Relaxed structures from a DFT study of Au on Hf's site in HfO2 (P42/nmc)

They can include metastable forms and reference structures, such as a clean host or a free molecule. Learned potentials proposed many of the starting structures, and made any amorphous part.

A periodic cell (AuHf19O40, charge -1), relaxed in r2SCAN:
60
Lattice="3.5764 7.1528 -5.2019 3.5764 7.1528 5.2019 7.1528 -3.5764 -5.2019" pbc="T T T"
O 9.68 2.563 -8.053
O 8.029 4.553 -7.517
Hf 9.836 4.495 -6.559
Hf 6.279 4.478 -6.419
O 6.546 6.328 -5.622
O 6.416 2.685 -5.513
O 9.967 2.731 -5.513
O 13.449 9.79 -5.481
O 9.899 6.197 -5.428
O 8.139 0.882 -4.868
O 8.09 4.446 -4.88
O 4.672 4.54 -4.934
O 11.63 7.995 -4.87
O 8.286 8.061 -4.704
Hf 8.033 -1.036 -3.966
Hf 4.414 2.731 -3.924
Hf 7.965 2.658 -3.856
Hf 7.907 6.222 -3.893
Hf 4.307 6.274 -3.87
Hf 11.53 9.815 -3.945
Hf 8.008 9.859 -3.88
Hf 11.424 6.275 -3.8
O 6.13 5.977 -3.023
O 6.2 10.142 -3.033
O 9.839 2.631 -2.936
O 6.188 2.817 -2.92
O 6.291 -0.785 -2.807
O 9.668 6.295 -2.797
O 9.806 9.764 -2.848
O 4.266 8.012 -2.594
O 4.276 4.358 -2.362
O 8.15 11.747 -2.383
O 8.02 4.401 -2.275
O 11.561 7.863 -2.259
O 4.483 0.998 -2.168
O 7.969 1.119 -2.229
O 7.867 8.045 -2.127
Hf 2.575 0.896 -1.466
Hf 6.107 4.428 -1.454
Hf 6.255 11.677 -1.466
Hf 9.755 4.439 -1.274
Hf 6.229 0.87 -1.197
Hf 2.573 4.494 -1.225
Hf 9.741 8.019 -1.237
Au 6.284 8.068 -0.875
O 6.639 9.979 -0.457
O 2.722 2.618 -0.364
O 6.332 6.125 -0.351
O 6.351 2.738 -0.282
O 9.975 6.196 -0.253
O 0.998 0.792 0.138
O 4.468 4.444 0.226
O 4.599 8.095 0.229
O 8.246 4.464 0.369
O 8.479 8.041 0.506
Hf 4.458 6.228 1.244
Hf 8.113 6.246 1.352
O 6.17 9.64 2.14
O 6.268 6.461 2.189
O 4.317 8.054 2.787

A periodic cell (AuHf19O40, charge +1), relaxed in r2SCAN:
60
Lattice="3.5764 7.1528 -5.2019 3.5764 7.1528 5.2019 7.1528 -3.5764 -5.2019" pbc="T T T"
O 9.816 2.869 -8.123
O 9.944 6.115 -7.919
O 7.992 4.538 -7.514
Hf 9.826 4.396 -6.539
Hf 6.245 4.562 -6.451
Hf 9.889 7.902 -6.315
O 13.217 9.889 -5.567
O 10.031 2.647 -5.531
O 6.059 2.717 -5.533
O 6.311 6.365 -5.495
O 9.925 6.091 -5.305
O 8.043 0.972 -4.981
O 8.049 4.392 -4.981
O 4.425 4.663 -5.014
O 11.664 7.948 -4.899
O 8.237 8 -4.781
Hf 4.433 2.884 -4.006
Hf 11.625 9.834 -4.032
Hf 8.062 -0.802 -3.895
Hf 8.036 6.165 -3.895
Hf 8.051 2.682 -3.824
Hf 4.504 6.327 -3.816
Hf 8.015 9.765 -3.817
Hf 4.579 -0.91 -3.722
Hf 11.52 6.275 -3.722
O 9.896 2.517 -2.991
O 6.204 2.85 -2.993
O 6.287 5.921 -3.002
O 6.233 10.175 -3.002
O 2.704 2.587 -2.919
O 9.856 9.649 -2.921
O 9.73 6.405 -2.718
O 4.358 4.46 -2.413
O 8.165 11.634 -2.415
O 7.942 0.984 -2.342
O 8.158 4.384 -2.344
O 11.683 7.983 -2.313
O 4.591 0.76 -2.216
O 4.695 8.01 -2.162
O 7.826 8.087 -2.16
Hf 2.686 0.895 -1.466
Hf 6.254 4.368 -1.453
Hf 6.27 11.726 -1.452
Hf 2.701 4.378 -1.25
Hf 9.85 8.122 -1.338
Hf 9.785 4.618 -1.113
Au 6.259 8.048 -0.839
O 6.452 2.629 -0.365
O 6.005 6.125 -0.445
O 6.509 9.969 -0.442
O 2.629 2.576 -0.293
O 9.744 6.426 -0.101
O 4.514 4.278 0.188
O 8.005 4.57 0.303
O 0.702 0.939 0.423
O 7.785 8.036 0.457
O 4.727 8.057 0.452
Hf 4.51 6.056 1.194
O 6.238 6.357 2.282
O 4.355 8.187 2.989

A periodic cell (AuHf19O40, charge +3), relaxed in r2SCAN:
60
Lattice="3.5764 7.1528 -5.2019 3.5764 7.1528 5.2019 7.1528 -3.5764 -5.2019" pbc="T T T"
O 9.922 2.937 -8.054
O 7.878 4.419 -7.618
Hf 6.103 4.465 -6.605
Hf 9.52 4.481 -6.486
O 6.281 2.779 -5.496
O 6.148 6.184 -5.534
O 13.438 9.848 -5.469
O 9.837 2.677 -5.417
O 9.758 6.295 -5.437
O 7.972 0.971 -4.99
O 4.332 4.385 -5.047
O 8.071 4.5 -4.977
O 7.929 8.049 -4.955
O 11.771 8.014 -4.963
Hf 4.426 6.158 -4.055
Hf 7.956 -0.806 -4.033
Hf 4.524 2.607 -3.966
Hf 8.066 9.814 -3.969
Hf 8 2.718 -3.938
Hf 8.128 6.292 -3.922
Hf 11.647 9.866 -3.904
Hf 11.679 6.381 -3.772
O 6.303 -1.171 -2.865
O 2.766 2.669 -2.871
O 9.873 6.412 -2.865
O 6.195 6.524 -2.943
O 6.159 9.604 -2.887
O 9.821 9.733 -2.917
O 6.263 2.722 -2.837
O 9.746 2.652 -2.811
O 7.911 11.532 -2.469
O 7.999 0.782 -2.391
O 4.531 4.597 -2.428
O 8.03 4.606 -2.413
O 8.108 8.064 -2.352
O 11.755 8.121 -2.376
O 4.462 0.753 -2.321
Au 6.326 8.039 -1.6
Hf 6.234 0.86 -1.329
Hf 6.285 4.438 -1.305
Hf 2.796 4.53 -1.34
Hf 9.786 4.463 -1.326
Hf 9.912 8.079 -1.252
Hf 6.171 11.586 -1.289
Hf 2.655 0.914 -1.243
O 4.46 8.071 -0.983
O 6.464 6.414 -0.391
O 6.274 2.62 -0.275
O 2.688 2.789 -0.267
O 9.982 6.199 -0.319
O 6.426 9.632 -0.343
O 4.61 4.497 0.18
O 8.004 4.47 0.203
O 1.015 0.893 0.408
O 8.465 8.002 0.373
O 4.435 8.066 0.471
Hf 8.014 6.262 1.287
Hf 4.35 6.148 1.355
O 6.173 6.2 2.234
O 4.439 8.073 2.893

A periodic cell (AuHf19O40, charge -3), relaxed in r2SCAN:
60
Lattice="3.5764 7.1528 -5.2019 3.5764 7.1528 5.2019 7.1528 -3.5764 -5.2019" pbc="T T T"
O 9.804 2.37 -8.158
O 8.181 4.558 -7.49
Hf 6.365 4.471 -6.442
Hf 9.893 4.534 -6.399
O 6.527 2.647 -5.614
O 9.566 2.715 -5.611
O 6.341 6.297 -5.467
O 9.74 6.338 -5.493
O 13.539 9.701 -5.501
O 8.011 8.133 -4.975
O 4.74 4.391 -4.886
O 8.076 0.827 -4.818
O 8.017 4.537 -4.822
O 11.298 8.111 -4.82
Hf 8.065 -1.02 -3.933
Hf 8.047 2.682 -3.901
Hf 4.449 6.196 -3.919
Hf 11.555 6.304 -3.885
Hf 8.031 6.382 -3.931
Hf 11.625 9.833 -3.861
Hf 8.073 9.892 -3.922
Hf 4.332 2.668 -3.826
O 6.206 2.668 -2.968
O 9.89 2.699 -2.966
O 9.869 10.156 -2.96
O 6.322 -0.659 -2.877
O 6.265 6.026 -2.947
O 9.773 6.029 -2.874
O 6.256 10.073 -2.949
O 2.56 2.637 -2.796
O 4.225 7.973 -2.532
O 8.3 8.126 -2.534
O 4.439 1.026 -2.295
O 4.388 4.346 -2.279
O 11.494 7.962 -2.284
O 8.135 11.756 -2.277
O 8.069 1.143 -2.18
O 8.029 4.228 -2.187
Hf 6.204 4.511 -1.398
Hf 6.32 11.582 -1.399
Hf 2.684 0.894 -1.288
Hf 6.253 1 -1.325
Hf 9.844 4.361 -1.326
Au 6.262 8.051 -1.26
Hf 2.581 4.469 -1.239
Hf 9.78 7.98 -1.197
O 2.601 2.643 -0.264
O 6.127 2.815 -0.303
O 9.928 6.176 -0.288
O 6.335 5.976 -0.034
O 6.182 10.121 -0.033
O 0.928 0.804 0.228
O 4.202 4.55 0.318
O 8.363 4.403 0.374
O 4.232 8.038 0.384
O 8.285 8.054 0.383
Hf 8.118 6.209 1.311
Hf 4.612 6.273 1.377
O 6.385 6.309 2.405
O 4.506 7.924 2.905

A periodic cell (AuHf19O40, charge -2, atomic moments summing to 0.9 μB), relaxed in r2SCAN:
60
Lattice="3.5764 7.1528 -5.2019 3.5764 7.1528 5.2019 7.1528 -3.5764 -5.2019" pbc="T T T"
O 9.927 2.71 -8.045
O 8.164 4.558 -7.473
Hf 6.381 4.478 -6.453
Hf 9.975 4.485 -6.479
O 6.39 2.639 -5.593
O 9.557 2.717 -5.556
O 6.21 6.325 -5.466
O 9.749 6.292 -5.51
O 13.387 9.706 -5.441
O 7.99 8.083 -5.041
O 8.043 0.831 -4.857
O 4.627 4.427 -4.913
O 7.925 4.531 -4.832
O 11.233 8.152 -4.797
Hf 4.379 2.696 -3.867
Hf 8.056 2.702 -3.917
Hf 4.553 6.215 -3.907
Hf 11.573 6.327 -3.937
Hf 8.087 6.366 -3.939
Hf 8.149 9.837 -3.937
Hf 8.163 -0.934 -3.842
Hf 11.739 9.857 -3.824
O 6.219 2.652 -2.977
O 9.918 10.104 -2.968
O 6.339 -0.876 -2.888
O 2.602 2.55 -2.858
O 9.855 2.601 -2.921
O 6.325 6.025 -2.939
O 9.833 6.083 -2.857
O 6.368 10.064 -2.939
O 8.315 8.109 -2.596
O 4.51 0.915 -2.391
O 4.387 4.384 -2.31
O 11.619 8.032 -2.315
O 4.606 8.077 -2.272
O 8.178 11.77 -2.286
O 8.054 0.938 -2.239
O 8.067 4.224 -2.222
Hf 2.754 0.88 -1.362
Hf 6.25 4.495 -1.405
Hf 6.361 11.637 -1.437
Hf 6.267 0.96 -1.309
Hf 9.836 7.997 -1.3
Hf 9.843 4.4 -1.243
Hf 2.64 4.467 -1.17
Au 6.342 8.066 -1.058
O 6.023 2.782 -0.375
O 2.547 2.608 -0.29
O 9.737 6.247 -0.309
O 6.205 6.04 -0.121
O 6.101 10.132 -0.11
O 8.073 8.08 0.245
O 8.162 4.42 0.335
O 4.183 4.517 0.34
O 0.71 0.867 0.398
O 4.154 8.029 0.452
Hf 8.142 6.219 1.303
Hf 4.577 6.254 1.401
O 6.385 6.311 2.358
O 4.482 7.838 3.016

A periodic cell (AuHf19O40, atomic moments summing to 0.9 μB), relaxed in r2SCAN:
60
Lattice="3.5764 7.1528 -5.2019 3.5764 7.1528 5.2019 7.1528 -3.5764 -5.2019" pbc="T T T"
O 9.803 2.782 -7.991
O 8.062 4.654 -7.414
Hf 6.317 4.463 -6.392
Hf 9.923 4.491 -6.432
O 6.322 6.339 -5.58
O 6.11 2.654 -5.486
O 9.856 2.682 -5.424
O 9.755 6.271 -5.361
O 13.33 9.81 -5.433
O 4.505 4.575 -4.974
O 8.016 8.135 -4.966
O 8.015 0.972 -4.903
O 8.008 4.446 -4.856
O 11.638 7.941 -4.874
Hf 4.455 2.751 -3.997
Hf 7.97 6.339 -3.96
Hf 11.663 9.784 -3.969
Hf 8.136 -0.844 -3.934
Hf 8.11 2.71 -3.781
Hf 4.437 6.26 -3.821
Hf 8.143 9.815 -3.831
Hf 4.646 -0.928 -3.73
Hf 11.464 6.236 -3.718
O 6.324 10.204 -3.071
O 6.257 5.895 -3.036
O 9.932 2.616 -2.866
O 6.227 2.757 -2.923
O 9.93 9.785 -2.832
O 6.43 -0.969 -2.733
O 9.681 6.286 -2.748
O 4.309 4.346 -2.397
O 7.988 8.081 -2.399
O 8.241 11.726 -2.393
O 4.624 0.851 -2.346
O 8.049 1.006 -2.28
O 11.622 7.941 -2.292
O 8.097 4.278 -2.198
O 4.671 8.038 -2.167
Hf 2.752 0.916 -1.481
Hf 6.195 4.366 -1.454
Hf 6.371 11.69 -1.436
Hf 9.783 8.038 -1.298
Hf 6.333 0.864 -1.224
Hf 2.634 4.491 -1.216
Hf 9.815 4.503 -1.137
Au 6.269 8.013 -0.894
O 5.87 6.121 -0.498
O 6.616 9.927 -0.518
O 2.453 2.64 -0.423
O 6.357 2.66 -0.247
O 9.826 6.323 -0.143
O 4.405 4.339 0.21
O 7.945 7.944 0.261
O 8.054 4.516 0.391
O 4.325 8.08 0.409
O 0.726 0.875 0.466
Hf 4.51 6.14 1.223
O 6.288 6.505 2.128
O 6.242 9.604 2.112
O 4.391 8.164 3.032

A periodic cell (AuHf19O40, charge +2, atomic moments summing to 0.9 μB), relaxed in r2SCAN:
60
Lattice="3.5764 7.1528 -5.2019 3.5764 7.1528 5.2019 7.1528 -3.5764 -5.2019" pbc="T T T"
O 9.944 2.947 -8.065
O 7.894 4.405 -7.626
Hf 6.111 4.466 -6.61
Hf 9.53 4.504 -6.495
O 6.142 6.212 -5.612
O 6.315 2.75 -5.533
O 9.719 6.317 -5.486
O 13.461 9.826 -5.47
O 9.826 2.703 -5.425
O 4.43 4.38 -5.054
O 7.992 0.966 -4.983
O 8.056 4.51 -4.994
O 11.659 8.094 -4.969
O 7.92 8.065 -4.933
O 4.649 8.045 -4.721
Hf 4.475 6.135 -4.051
Hf 7.984 -0.802 -3.998
Hf 7.993 2.741 -3.956
Hf 8.062 9.856 -3.976
Hf 4.482 2.62 -3.946
Hf 8.158 6.291 -3.916
Hf 11.664 9.902 -3.894
Hf 11.75 6.42 -3.817
O 6.242 6.21 -3.002
O 6.305 -1.195 -2.901
O 6.253 2.725 -2.874
O 9.923 6.359 -2.9
O 9.812 9.743 -2.934
O 2.747 2.628 -2.78
O 9.735 2.637 -2.829
O 6.183 9.658 -2.816
O 7.909 11.546 -2.454
O 7.981 0.78 -2.374
O 4.46 4.533 -2.424
O 8.076 4.545 -2.413
O 8.115 7.961 -2.357
O 11.764 8.131 -2.384
O 4.461 0.752 -2.324
Au 6.329 8.024 -1.582
Hf 6.271 4.519 -1.373
Hf 6.224 0.92 -1.308
Hf 9.799 4.442 -1.332
Hf 2.772 4.535 -1.293
Hf 9.91 8.064 -1.276
Hf 6.158 11.566 -1.277
Hf 2.669 0.945 -1.221
O 4.461 8.106 -0.979
O 6.466 6.386 -0.408
O 6.2 2.688 -0.305
O 10.013 6.196 -0.334
O 2.686 2.798 -0.218
O 6.265 9.816 -0.143
O 4.567 4.53 0.18
O 8.039 4.469 0.185
O 8.426 8.024 0.354
O 4.397 8.084 0.485
Hf 8.019 6.26 1.262
Hf 4.347 6.171 1.371
O 6.196 6.138 2.176
O 4.461 7.985 2.92

A periodic cell (AuHf19O40, charge -3), relaxed in r2SCAN:
60
Lattice="3.5764 7.1528 -5.2019 3.5764 7.1528 5.2019 7.1528 -3.5764 -5.2019" pbc="T T T"
O 9.738 2.3 -8.223
O 8.079 4.895 -7.274
Hf 6.303 4.539 -6.391
Hf 9.796 4.658 -6.283
O 9.392 2.765 -5.644
O 13.579 9.714 -5.562
O 6.314 2.716 -5.541
O 6.314 6.395 -5.44
O 9.678 6.517 -5.268
O 11.786 7.831 -5.073
O 7.918 0.977 -4.975
O 7.76 8.364 -5.007
O 4.764 4.52 -4.858
O 8.019 4.628 -4.696
O 11.124 4.414 -4.635
O 4.488 8.033 -4.643
Hf 11.667 9.622 -4.066
Hf 8.104 -0.768 -4.021
Hf 4.439 2.676 -4.041
Hf 8.054 2.766 -3.881
Hf 7.913 6.586 -3.938
Hf 4.455 6.225 -3.814
Hf 8.267 9.954 -3.826
Hf 11.349 6.184 -3.696
O 9.905 2.546 -3.036
O 6.193 2.626 -2.92
O 6.313 5.963 -2.853
O 10.089 10.199 -2.922
O 6.467 -0.918 -2.716
O 9.55 6.061 -2.696
O 8.312 8.247 -2.601
O 8.049 1.003 -2.425
O 4.325 4.241 -2.354
O 11.42 7.92 -2.434
O 8.212 11.752 -2.385
O 4.532 0.816 -2.309
O 8.012 4.011 -2.008
O 4.218 7.339 -2.02
Hf 6.294 11.624 -1.513
Hf 6.318 0.942 -1.434
Hf 2.702 0.958 -1.373
Hf 6.118 4.463 -1.394
Au 5.675 8.561 -1.371
Hf 2.537 4.597 -1.341
Hf 9.772 4.442 -1.157
Hf 9.727 7.997 -1.163
O 6.944 9.944 -0.653
O 2.227 2.76 -0.63
O 6.311 2.653 -0.229
O 9.938 6.223 -0.188
O 6.428 5.883 0.005
O 4.304 4.511 0.123
O 8.304 7.955 0.367
O 8.496 4.358 0.596
Hf 4.604 6.206 1.289
Hf 8.071 6.2 1.4
O 2.786 3.152 1.921
O 6.167 9.546 1.955
O 6.251 6.481 2.38
O 4.378 8.098 3.05

A periodic cell (AuHf19O40, charge +3), relaxed in HSE06:
60
Lattice="3.5764 7.1528 -5.2019 3.5764 7.1528 5.2019 7.1528 -3.5764 -5.2019" pbc="T T T"
O 9.888 5.987 -8.054
O 9.928 2.929 -8.04
O 7.889 4.419 -7.633
Hf 6.107 4.463 -6.614
Hf 9.525 4.483 -6.485
O 6.285 2.786 -5.471
O 6.157 6.183 -5.518
O 13.425 9.845 -5.452
O 9.844 2.677 -5.401
O 9.767 6.295 -5.418
O 7.981 0.974 -5.01
O 8.068 4.503 -4.988
O 11.766 8.002 -4.978
O 7.93 8.053 -4.964
Hf 4.428 6.15 -4.066
Hf 7.964 -0.799 -4.043
Hf 4.52 2.613 -3.964
Hf 8.067 9.823 -3.971
Hf 7.999 2.721 -3.943
Hf 8.119 6.29 -3.924
Hf 11.642 9.86 -3.899
Hf 11.662 6.369 -3.767
O 2.758 2.67 -2.856
O 6.181 6.556 -2.927
O 6.151 9.574 -2.872
O 9.815 9.743 -2.892
O 6.266 2.709 -2.812
O 9.74 2.659 -2.79
O 9.864 6.404 -2.843
O 4.538 4.587 -2.451
O 7.902 11.527 -2.485
O 8.004 0.783 -2.412
O 8.016 4.609 -2.427
O 11.754 8.123 -2.393
O 4.464 0.75 -2.329
O 8.092 8.062 -2.341
Au 6.326 8.037 -1.598
Hf 6.238 0.858 -1.329
Hf 6.282 4.445 -1.291
Hf 2.801 4.537 -1.347
Hf 9.781 4.464 -1.328
Hf 9.909 8.083 -1.252
Hf 6.173 11.575 -1.283
Hf 2.655 0.913 -1.247
O 4.476 8.065 -0.983
O 6.481 6.443 -0.397
O 6.274 2.618 -0.251
O 2.696 2.793 -0.252
O 9.973 6.198 -0.303
O 6.439 9.604 -0.35
O 7.909 11.536 0.132
O 4.613 4.511 0.168
O 8.001 4.468 0.186
O 1.004 0.893 0.38
O 8.483 8.008 0.378
O 4.437 8.065 0.423
Hf 8.015 6.265 1.283
Hf 4.345 6.164 1.366
O 6.174 6.195 2.247
O 4.434 8.065 2.87

A periodic cell (AuHf19O40, charge +2, net moment 1 μB), relaxed in HSE06:
60
Lattice="3.5764 7.1528 -5.2019 3.5764 7.1528 5.2019 7.1528 -3.5764 -5.2019" pbc="T T T"
O 9.947 2.94 -8.049
O 7.901 4.403 -7.639
Hf 6.114 4.465 -6.613
Hf 9.535 4.508 -6.496
O 6.141 6.211 -5.596
O 6.321 2.754 -5.514
O 9.745 6.316 -5.462
O 13.456 9.825 -5.454
O 9.817 2.708 -5.409
O 4.427 4.379 -5.073
O 8.001 0.964 -5.007
O 8.047 4.519 -5.007
O 11.659 8.088 -4.988
O 7.928 8.062 -4.945
Hf 4.473 6.134 -4.057
Hf 7.987 -0.796 -4.003
Hf 7.991 2.74 -3.96
Hf 8.065 9.861 -3.98
Hf 4.478 2.623 -3.942
Hf 8.152 6.29 -3.911
Hf 11.662 9.899 -3.892
Hf 11.735 6.412 -3.825
O 6.231 6.245 -2.977
O 6.309 -1.184 -2.884
O 6.255 2.717 -2.853
O 9.917 6.35 -2.876
O 9.812 9.741 -2.916
O 2.738 2.629 -2.771
O 9.732 2.642 -2.811
O 6.177 9.627 -2.802
O 7.905 11.537 -2.471
O 7.989 0.782 -2.395
O 4.461 4.526 -2.446
O 8.066 4.548 -2.432
O 11.762 8.132 -2.406
O 4.461 0.749 -2.332
O 8.103 7.965 -2.35
Au 6.334 8.024 -1.576
Hf 6.268 4.525 -1.366
Hf 6.231 0.92 -1.311
Hf 9.792 4.443 -1.336
Hf 2.769 4.542 -1.299
Hf 9.906 8.065 -1.277
Hf 6.163 11.558 -1.275
Hf 2.667 0.942 -1.225
O 4.475 8.087 -0.972
O 6.476 6.409 -0.408
O 6.197 2.687 -0.286
O 10.002 6.195 -0.316
O 2.693 2.799 -0.206
O 6.271 9.795 -0.143
O 4.569 4.543 0.161
O 8.032 4.469 0.169
O 8.441 8.029 0.355
O 4.404 8.077 0.442
O 1.063 0.894 0.461
Hf 8.026 6.265 1.263
Hf 4.343 6.18 1.382
O 6.197 6.136 2.19
O 4.457 7.98 2.903

A periodic cell (AuHf19O40, charge +1), relaxed in HSE06:
60
Lattice="3.5764 7.1528 -5.2019 3.5764 7.1528 5.2019 7.1528 -3.5764 -5.2019" pbc="T T T"
O 9.826 2.865 -8.104
O 9.945 6.113 -7.911
O 7.992 4.528 -7.534
Hf 9.829 4.399 -6.543
Hf 6.245 4.552 -6.452
Hf 9.885 7.904 -6.315
O 6.056 2.71 -5.512
O 10.034 2.655 -5.51
O 6.312 6.357 -5.483
O 13.22 9.89 -5.546
O 9.924 6.092 -5.291
O 8.047 0.975 -4.999
O 8.046 4.39 -5
O 4.423 4.656 -5.027
O 11.672 7.95 -4.917
O 8.229 8.003 -4.795
Hf 4.436 2.88 -4.003
Hf 11.625 9.835 -4.023
Hf 8.065 -0.799 -3.898
Hf 8.032 6.163 -3.898
Hf 8.05 2.682 -3.822
Hf 4.512 6.322 -3.816
Hf 8.008 9.772 -3.816
Hf 4.576 -0.912 -3.723
Hf 11.522 6.278 -3.722
O 9.894 2.526 -2.969
O 6.205 2.842 -2.972
O 6.289 5.911 -2.997
O 6.231 10.184 -2.996
O 2.706 2.589 -2.905
O 9.847 9.653 -2.903
O 9.728 6.407 -2.709
O 7.939 0.985 -2.356
O 8.16 4.382 -2.358
O 4.357 4.462 -2.425
O 8.165 11.631 -2.426
O 11.682 7.991 -2.333
O 4.588 0.762 -2.231
O 4.714 8.014 -2.154
O 7.806 8.082 -2.152
Hf 2.686 0.895 -1.457
Hf 6.254 4.374 -1.448
Hf 6.269 11.72 -1.447
Hf 2.699 4.388 -1.251
Hf 9.846 8.119 -1.342
Hf 9.789 4.614 -1.114
Au 6.259 8.047 -0.851
O 6.02 6.146 -0.448
O 6.495 9.948 -0.445
O 2.629 2.584 -0.28
O 6.449 2.628 -0.343
O 9.747 6.425 -0.088
O 4.516 4.285 0.175
O 7.997 4.569 0.284
O 0.71 0.937 0.408
O 7.759 8.03 0.437
O 4.754 8.064 0.433
Hf 4.508 6.06 1.198
O 6.237 6.355 2.296
O 4.358 8.184 2.973

A periodic cell (AuHf19O40, net moment 1 μB), relaxed in HSE06:
60
Lattice="3.5764 7.1528 -5.2019 3.5764 7.1528 5.2019 7.1528 -3.5764 -5.2019" pbc="T T T"
O 9.81 2.788 -7.977
O 8.063 4.647 -7.426
Hf 6.313 4.458 -6.392
Hf 9.939 4.49 -6.437
O 6.318 6.336 -5.561
O 6.107 2.648 -5.466
O 9.863 2.684 -5.407
O 13.329 9.813 -5.419
O 9.757 6.268 -5.345
O 4.499 4.574 -4.991
O 8.021 8.134 -4.98
O 8.017 0.974 -4.925
O 8.003 4.443 -4.873
O 11.643 7.941 -4.892
Hf 4.449 2.753 -3.996
Hf 7.969 6.336 -3.959
Hf 11.663 9.783 -3.969
Hf 8.136 -0.841 -3.935
Hf 8.106 2.709 -3.776
Hf 4.443 6.258 -3.822
Hf 8.141 9.82 -3.829
Hf 4.643 -0.932 -3.724
Hf 11.463 6.239 -3.717
O 6.323 10.213 -3.069
O 6.257 5.887 -3.031
O 9.932 2.621 -2.854
O 6.222 2.749 -2.904
O 9.924 9.781 -2.813
O 6.432 -0.97 -2.717
O 9.681 6.29 -2.732
O 4.623 0.85 -2.36
O 4.309 4.354 -2.41
O 7.962 8.08 -2.4
O 8.24 11.716 -2.408
O 8.045 1.008 -2.295
O 11.622 7.948 -2.307
O 8.098 4.279 -2.211
O 4.702 8.038 -2.165
Hf 2.749 0.916 -1.48
Hf 6.194 4.37 -1.451
Hf 6.368 11.688 -1.435
Hf 9.778 8.037 -1.3
Hf 6.333 0.864 -1.223
Hf 2.635 4.496 -1.216
Hf 9.812 4.506 -1.136
Au 6.274 8.012 -0.898
O 5.894 6.142 -0.5
O 6.596 9.907 -0.523
O 2.457 2.643 -0.41
O 6.359 2.658 -0.227
O 9.825 6.328 -0.125
O 4.411 4.343 0.192
O 7.913 7.938 0.245
O 8.048 4.515 0.374
O 4.354 8.088 0.389
O 0.73 0.875 0.452
Hf 4.513 6.145 1.224
O 6.24 9.613 2.128
O 6.288 6.493 2.15
O 4.388 8.159 3.016

A periodic cell (AuHf19O40, charge -1), relaxed in HSE06:
60
Lattice="3.5764 7.1528 -5.2019 3.5764 7.1528 5.2019 7.1528 -3.5764 -5.2019" pbc="T T T"
O 9.684 2.573 -8.03
O 8.031 4.549 -7.531
Hf 9.842 4.497 -6.561
Hf 6.28 4.475 -6.419
O 6.545 6.326 -5.611
O 6.408 2.688 -5.495
O 9.969 2.736 -5.494
O 13.436 9.789 -5.463
O 9.898 6.194 -5.411
O 4.661 4.539 -4.951
O 8.138 0.886 -4.884
O 8.095 4.446 -4.899
O 11.637 7.998 -4.887
O 8.284 8.064 -4.715
Hf 8.035 -1.036 -3.971
Hf 4.416 2.729 -3.923
Hf 7.968 2.659 -3.853
Hf 7.91 6.223 -3.892
Hf 4.304 6.272 -3.867
Hf 11.535 9.816 -3.945
Hf 8.007 9.863 -3.875
Hf 11.429 6.28 -3.796
O 6.132 5.976 -3.021
O 6.2 10.145 -3.028
O 9.844 2.635 -2.918
O 6.189 2.81 -2.905
O 6.293 -0.79 -2.793
O 9.672 6.299 -2.783
O 9.808 9.759 -2.834
O 4.276 8.012 -2.603
O 4.279 4.367 -2.377
O 8.149 11.737 -2.395
O 8.021 4.402 -2.292
O 11.564 7.87 -2.272
O 4.484 0.99 -2.182
O 7.971 1.115 -2.242
O 7.847 8.045 -2.121
Hf 2.574 0.895 -1.469
Hf 6.11 4.433 -1.454
Hf 6.254 11.67 -1.461
Hf 9.756 4.436 -1.275
Hf 6.231 0.867 -1.199
Hf 2.578 4.497 -1.222
Hf 9.735 8.021 -1.239
Au 6.284 8.067 -0.877
O 6.619 9.955 -0.455
O 2.72 2.618 -0.347
O 6.351 2.737 -0.269
O 6.329 6.145 -0.349
O 9.973 6.194 -0.244
O 0.991 0.788 0.123
O 4.47 4.444 0.209
O 4.623 8.1 0.208
O 8.233 4.466 0.352
O 8.469 8.036 0.499
Hf 4.463 6.228 1.246
Hf 8.113 6.243 1.355
O 6.268 6.451 2.204
O 6.174 9.651 2.161
O 4.318 8.056 2.768

A periodic cell (AuHf19O40, charge -2, net moment 1 μB), relaxed in HSE06:
60
Lattice="3.5764 7.1528 -5.2019 3.5764 7.1528 5.2019 7.1528 -3.5764 -5.2019" pbc="T T T"
O 9.925 2.707 -8.029
O 8.164 4.55 -7.491
Hf 6.376 4.472 -6.453
Hf 9.978 4.484 -6.481
O 6.379 2.634 -5.569
O 9.567 2.716 -5.54
O 6.212 6.325 -5.453
O 9.756 6.292 -5.496
O 13.389 9.707 -5.424
O 7.999 8.079 -5.056
O 8.038 0.829 -4.875
O 4.622 4.428 -4.929
O 7.934 4.53 -4.854
O 11.245 8.155 -4.813
Hf 4.379 2.697 -3.868
Hf 8.056 2.701 -3.915
Hf 4.551 6.217 -3.907
Hf 11.573 6.332 -3.933
Hf 8.088 6.362 -3.94
Hf 8.148 9.835 -3.937
Hf 8.163 -0.935 -3.838
Hf 11.738 9.859 -3.822
O 6.218 2.658 -2.957
O 6.336 -0.875 -2.873
O 9.854 2.603 -2.902
O 6.324 6.029 -2.934
O 6.367 10.057 -2.928
O 9.916 10.088 -2.947
O 2.605 2.559 -2.842
O 9.832 6.087 -2.839
O 8.302 8.104 -2.601
O 4.508 0.915 -2.411
O 8.058 0.933 -2.255
O 4.391 4.386 -2.322
O 11.615 8.035 -2.327
O 4.618 8.072 -2.281
O 8.173 11.761 -2.3
O 8.066 4.239 -2.242
Hf 2.753 0.882 -1.363
Hf 6.254 4.502 -1.402
Hf 6.362 11.632 -1.432
Hf 6.27 0.961 -1.313
Hf 9.829 7.996 -1.299
Hf 9.842 4.405 -1.245
Hf 2.642 4.467 -1.172
Au 6.336 8.063 -1.073
O 6.031 2.784 -0.362
O 2.553 2.607 -0.274
O 9.738 6.252 -0.291
O 6.204 6.059 -0.113
O 6.104 10.114 -0.101
O 8.052 8.081 0.219
O 8.15 4.419 0.315
O 4.186 4.519 0.329
O 0.712 0.868 0.383
O 4.165 8.034 0.445
Hf 8.136 6.222 1.301
Hf 4.577 6.257 1.405
O 6.383 6.304 2.377
O 4.483 7.844 3.003
